V3Mn3O8 (R-3m)

The starting structure is that of V2AlO4 (R-3m), with Al replaced by Mn, and the V on one of its sites replaced by Mn.

VASP relaxed the atoms and the lattice in PBE+U, with PBE PAW potentials (O, V_pv, Mn_pv), a 520 eV cutoff, Gaussian smearing of 0.05 eV, U = 3.25 eV on V d, U = 3.9 eV on Mn d and 5×5×5 k-points along the computed cell's own vectors. r2SCAN was run once at that geometry, with no U, from the same starting spins. The spins are collinear and spin–orbit coupling is left out, so no moment has an orbital part. An atom's moment is the part within a sphere round it, so the atoms' moments needn't add up to the cell's. In a test, such moments on V to Ni lay typically 0.2 to 0.4 μB from measured ordered moments. In a test, a search of spin orders like the one below ended with antiparallel spins for three in four known antiferromagnets, and with parallel ones for seven in eight ferromagnets.

Computing times, on virtual CPUs of a shared server
Method | k-points | Work | Runs | Total CPU time
PBE+U (VASP) | 5×5×5 | 1 cell of 14 atoms, relaxed | 5 | 5.2 h
r2SCAN (VASP) | 5×5×5 | 1 cell of 14 atoms, fixed geometry | 1 | 29 min
A total includes any relaxation, mostly from another method's geometry, and further runs for band edges, spin states, other properties or references, whose cells and meshes can differ.

A machine-learned potential finds that the relaxed structure, once disturbed, distorts and gains about 6 meV per atom or more. In a metal, r2SCAN tends to overstate moments. The PBE+U formation energy is against the pure elements, each relaxed by the same method but with no U on V or Mn. It includes the fitted corrections of Wang et al. (2021) that the Materials Project uses: −0.687 eV for each O, −1.700 eV for each V and −1.668 eV for each Mn. In a test on known compounds, such values lay typically 0.05 eV per atom from measured enthalpies, and over 0.18 in one case of ten. It doesn't show whether the crystal is stable against other compounds.

Net spin moment of the 14-atom cell: PBE+U gives 20.00 μB, r2SCAN gives 20.00 μB
Formation energy: PBE+U gives −2.317 eV/atom
Volume: PBE+U gives 11.76 Å³ per atom

In PBE+U the state given has parallel spins, and no gap or one of under 0.1 eV. Its spins started with sizes of 3 μB on V and 5 μB on Mn. The crystal was first relaxed from a start with parallel spins, and two other patterns of signs were then tried at that geometry. The first state is the one given. The nearest other had antiparallel spins that don't cancel, with a net moment of 2.00 μB for this cell, and lay 9 meV per atom of Mn or V above it. So small a difference leaves the true order open. The relaxation kept the symmetry of the atoms and their starting spins. Any distortions of under 0.02 Å were then averaged out.

The crystal is trigonal (R-3m). Its 14-atom cell in fractional coordinates:
a, b, c = 6.176, 6.176, 6.176 Å; α, β, γ = 59.47°, 59.47°, 59.47°
O 0.2125 0.7586 0.7586
O 0.2414 0.2414 0.7875
O 0.2414 0.7875 0.2414
O 0.238 0.238 0.238
O 0.7586 0.7586 0.2125
O 0.7875 0.2414 0.2414
O 0.7586 0.2125 0.7586
O 0.762 0.762 0.762
V 0 0.5 0
V 0.5 0 0
V 0 0 0.5
Mn 0.6243 0.6243 0.6243
Mn 0.3757 0.3757 0.3757
Mn 0 0 0

Spin moments in μB, in the same order of atoms:
PBE+U: −0.02 −0.02 −0.02 0.00 −0.02 −0.02 −0.02 0.00 1.90 1.90 1.90 4.57 4.57 4.31
r2SCAN: 0.03 0.03 0.03 0.02 0.03 0.03 0.03 0.02 1.84 1.84 1.84 4.46 4.46 4.20